Trigonal KV2Cl6 from first principles

The starting structure is a calculated one from the Alexandria database (agm005713193).

How was it computed?
The geometry is from r2SCAN (VASP, 500 eV cutoff) under symmetry constraints. Single-point runs followed with MS-PBEl (VASP). Values from PBEsol (GPAW) and the machine-learned potential SevenNet-0 follow a separate relaxation.

Computing times, on virtual CPUs of a shared AMD EPYC server
Method | k-points | One run
r2SCAN (VASP) | 6×6×5 | not given
r2SCAN (GPAW) | 6×6×5 | 6.5 min on 8 CPUs
PBEsol (GPAW) | 6×6×5 | 3.1 min on 6 CPUs
MS-PBEl (VASP) | 6×6×5 | not given
HSE06 (VASP) | 3×3×3 | not given
SevenNet-0 | n/a | under 1 s on 1 CPU
One run is the wall time to compute the 9-atom cell from scratch, at fixed geometry with those k-points, plus any analysis of its bands, orbitals and charges, which differs between methods.

MS-PBEl is a meta-GGA “made simple”, meant for molecules on metals. The density of states is a broadened average over interpolated bands, and can be 20% or more from the value at the Fermi level itself. The spins were started parallel, and another order may lie lower.

What does the calculation predict?
Formation energy (eV/atom): r2SCAN gives −1.811, PBEsol gives −1.475, SevenNet-0 gives −1.507
Spin moment per atom (μB): r2SCAN gives 0.56, PBEsol gives 0.56, MS-PBEl gives 0.56
Volume per atom (Å³): r2SCAN gives 26.63, PBEsol gives 25.61, SevenNet-0 gives 27.73
Bulk modulus (GPa): SevenNet-0 gives 17
Density of states within 0.4 eV of E_F (states/eV per atom): r2SCAN gives 0.50, PBEsol gives 0.63, MS-PBEl gives 0.38

It has no band gap in r2SCAN, and the states at the Fermi level are mainly V d. PBEsol+DMFT in the program w2dynamics has no result, as its self-consistent loop didn't settle.

What is known of its stability?
At 0 K, SevenNet-0 finds no imaginary vibration in a supercell of 72 atoms.

Where are the atoms?
{"space_group": "P-31m (No. 162)", "abc_angstrom": [6.267, 6.267, 7.046], "angles": [90, 90, 120], "sites": [["Cl", "6k", 0, 0.3589, 0.3063], ["K", "1a", 0, 0, 0], ["V", "2d", 0.3333, 0.6667, 0.5]]}